Magnetic moments of LiNdCr2O6 (Pmc21)

The starting structure is that of LiNdTi2O6 (Pmc21), with Ti replaced by Cr.

Method
VASP relaxed the atoms and the lattice in PBE+U, with PBE PAW potentials (Li_sv, O, Cr_pv, Nd_3), a 520 eV cutoff, Gaussian smearing of 0.05 eV, U = 3.7 eV on Cr d and 3×4×4 k-points along the computed cell's own vectors. r2SCAN was run once at that geometry, with no U, from the same starting spins. Its potential for Cr has the 3p shell in the core. The spins are collinear and spin–orbit coupling is left out, so no moment has an orbital part. An atom's moment is the part within a sphere round it, so the atoms' moments needn't add up to the cell's. In a test, such moments on V to Ni lay typically 0.2 to 0.4 μB from measured ordered moments. In a test, a search of spin orders like the one below ended with antiparallel spins for three in four known antiferromagnets, and with parallel ones for seven in eight ferromagnets.

Computing times, on virtual CPUs of a shared server
Method | k-points | Work | Runs | Total CPU time
PBE+U (VASP) | 3×4×4 | 1 cell of 20 atoms, relaxed | 7 | 1.7 h
r2SCAN (VASP) | 3×4×4 | 1 cell of 20 atoms, fixed geometry | 1 | 32 min
A total includes any relaxation, mostly from another method's geometry, and further runs for band edges, spin states, other properties or references, whose cells and meshes can differ.

The 4f electrons of Nd are frozen in the core, as in Nd³⁺, so no computed moment includes theirs. By Hund's rules the free ion has 3.27 μB, from spin and orbit together, and a crystal's field can lower that. The PBE+U formation energy is against the pure elements, each relaxed by the same method but with no U on Cr. It includes the fitted corrections of Wang et al. (2021) that the Materials Project uses: −0.687 eV for each O and −1.999 eV for each Cr. In a test on known compounds, such values lay typically 0.05 eV per atom from measured enthalpies, and over 0.18 in one case of ten. It doesn't show whether the crystal is stable against other compounds.

Structure
The crystal is orthorhombic (Pmc21). Its 20-atom cell in extended XYZ format, in Å:
20
Lattice="7.546 0 0 0 5.2821 0 0 0 5.445" pbc="T T T"
Li 3.773 3.903 0.992
Li 3.773 1.379 3.715
O 5.297 5.024 0.292
O 2.249 5.024 0.292
O 2.249 0.258 3.015
O 5.297 0.258 3.015
O 6.004 2.494 5.226
O 1.542 2.494 5.226
O 1.542 2.788 2.504
O 6.004 2.788 2.504
O 0 0.926 1.389
O 0 4.356 4.112
O 3.773 1.9 1.199
O 3.773 3.382 3.922
Cr 2.03 3.983 4.013
Cr 5.516 3.983 4.013
Cr 5.516 1.299 1.291
Cr 2.03 1.299 1.291
Nd 0 1.395 3.819
Nd 0 3.888 1.096

Spin moments in μB, without the 4f electrons of Nd, in the same order of atoms:
PBE+U: 0.00 0.00 −0.11 −0.11 −0.11 −0.11 −0.04 −0.04 −0.04 −0.04 −0.04 −0.04 −0.15 −0.15 2.23 2.23 2.23 2.23 0.00 0.00
r2SCAN: 0.00 0.00 −0.11 −0.11 −0.11 −0.11 −0.02 −0.02 −0.02 −0.02 −0.02 −0.02 −0.16 −0.16 2.18 2.18 2.18 2.18 0.01 0.01

Results
Net spin moment of the 20-atom cell, without the 4f electrons of Nd: PBE+U gives 8.00 μB, r2SCAN gives 8.00 μB
Formation energy: PBE+U gives −2.510 eV/atom
Volume: PBE+U gives 10.85 Å³ per atom

In PBE+U the state given has parallel spins, and a gap at the computed k-points. Its spins started with sizes of 4 μB on Cr. The crystal was first relaxed from a start with parallel spins, and two other patterns of signs were then tried at that geometry. The first state is the one given. The nearest other had antiparallel spins that cancel, and lay 38 meV per atom of Cr above it. An order that wasn't tried may lie lower. The relaxation kept the symmetry of the atoms and their starting spins. Any distortions of under 0.02 Å were then averaged out.